Relaxed structures: NiPt

Films of NiPt with (10-10) faces were cut to different thicknesses. Each has the bulk's composition, and bare surfaces. Indices refer to the conventional cell of the ordered crystal (R-3m). On the cubic axes of the simpler crystal in which Ni and Pt aren't told apart, (10-10) is of the type {211}. The in-plane lattice was held at the bulk's, and all atoms relaxed.

The (10-10) surface of NiPt (R-3m), 4.7 Å film, spin-polarized, relaxed in PBE (VASP):
12
Lattice="12.757 0 0 0 2.7137 0 0 0 16.9213" pbc="T T F"
Ni 3.642 1.357 6.318
Pt 6.019 1.357 6.895
Ni 8.206 0 7.073
Pt 1.784 0 7.316
Pt 10.207 1.357 7.77
Ni 4.293 0 8.357
Ni 12.716 1.357 8.564
Pt 6.803 0 9.151
Pt 2.469 1.357 9.605
Ni 8.803 1.357 9.848
Pt 10.991 0 10.026
Ni 0.61 0 10.603
